Crystal record: TaMoNiGa5 (Pmm2)

This crystal was built from TiMoNiAl5 (Pmm2; itself made from TiMoAl6 by substitution) by replacing Al by Ga, then replacing Ti by Ta.

We optimised the atoms and lattice with plane-wave r2SCAN in VASP, keeping the symmetry. For comparison we relaxed it with the machine-learned potential SevenNet-l3i5.

Computing times, on virtual CPUs of a shared Intel Xeon server
Method | k-points | One run
r2SCAN (VASP) | 11×11×5 | not given
r2SCAN (GPAW) | 11×11×5 | 4.7 min on 8 CPUs
mBEEF (VASP) | 11×11×5 | not given
SevenNet-l3i5 | n/a | under 1 s on 1 CPU
One run is the wall time to compute the 8-atom cell from scratch, at fixed geometry with those k-points, plus any analysis of its bands, orbitals and charges, which differs between methods.

The properties listed below are for a state with no moment on Ni. The density of states is a broadened average over interpolated bands, and can be 20% or more from the value at the Fermi level itself.

The crystal is orthorhombic (Pmm2). Its primitive cell in JSON:
{"lattice_angstrom": [[3.6315, 0.0, 0.0], [0.0, 3.6909, 0.0], [0.0, 0.0, 8.7716]], "species": ["Ga", "Ga", "Ga", "Ga", "Ga", "Ta", "Ni", "Mo"], "fractional": [[0.5, 0.5, 0.0393], [0.0, 0.0, 0.4552], [0.5, 0.0, 0.756], [0.5, 0.0, 0.2459], [0.0, 0.5, 0.7543], [0.5, 0.5, 0.5096], [0.0, 0.5, 0.2495], [0.0, 0.0, 0.9903]]}

At 0 K, SevenNet-l3i5 finds a vibration that is very soft or unstable.

Method | Formation energy (eV/atom) | Volume per atom (Å³) | Bulk modulus (GPa) | Density of states at E_F (states/eV per atom)
r2SCAN | −0.218 | 14.70 | n/a | 0.46
SevenNet-l3i5 | −0.199 | 14.95 | 155 | n/a

It has no band gap in r2SCAN, and the states at the Fermi level are mainly Ni d, Mo d and Ta d.